Computed properties of TiVNi2Si4 (I4/mmm)

This crystal was derived from TiVNi2Si4 (Pmm2; itself made from TiSi by substitution) by rearranging the Ti and V atoms into a pattern of space group I4/mmm.

Method
VASP relaxed the cell in r2SCAN, with PBE PAW potentials (Si, Ti_sv, V_sv, Ni), a 500 eV cutoff, Gaussian smearing of 0.1 eV. That geometry also served for N12 (VASP). A copy was also relaxed with PBEsol (GPAW) and the machine-learned potential MACE-MPA-0.

Computing times, on virtual CPUs of a shared Intel Xeon server
Method | k-points | One run
r2SCAN (VASP) | 10×10×10 | not given
r2SCAN (GPAW) | 10×10×10 | 16 min on 8 CPUs
PBEsol (GPAW) | 10×10×10 | 6.9 min on 8 CPUs
N12 (VASP) | 10×10×10 | not given
r2SCAN+rVV10 (VASP) | 10×10×10 | not given
MACE-MPA-0 | n/a | under 1 s on 1 CPU
One run is the wall time to compute the 8-atom cell from scratch, at fixed geometry with those k-points, plus any analysis of its bands, orbitals and charges, which differs between methods.

The properties listed below are for a state with no moment on Ni. N12 is a nonseparable gradient functional of the Minnesota family, fitted to molecules and solids. The density of states is a broadened average over interpolated bands, and can be 20% or more from the value at the Fermi level itself.

Properties
Property | Method and value
Formation energy (eV/atom) | r2SCAN gives −0.394, PBEsol gives −0.500, MACE-MPA-0 gives −0.471
Volume per atom (Å³) | r2SCAN gives 12.12, PBEsol gives 12.11, MACE-MPA-0 gives 12.16
Bulk modulus (GPa) | MACE-MPA-0 gives 177
Density of states within 0.4 eV of E_F (states/eV per atom) | r2SCAN gives 0.57, PBEsol gives 0.65, N12 gives 0.63

It has no band gap in r2SCAN, and the states at the Fermi level are mainly V d and Ni d.

Stability
At 0 K, MACE-MPA-0 finds a vibration that is very soft or unstable.

Structure
The crystal is tetragonal (I4/mmm). Its primitive cell in extended XYZ format, in Å:
8
Lattice="3.7511 -3.4449 0 -3.7511 -3.4449 0 0 3.4449 -3.7511" pbc="T T T"
Si 0 -5.231 -1.685
Si 0 -1.786 -1.685
Si 1.876 -1.786 -3.561
Si -1.876 -1.786 -3.561
Ti 1.876 -3.509 -1.685
V -1.876 -3.509 -1.685
Ni 0 -0.064 -3.561
Ni 0 -3.509 -3.561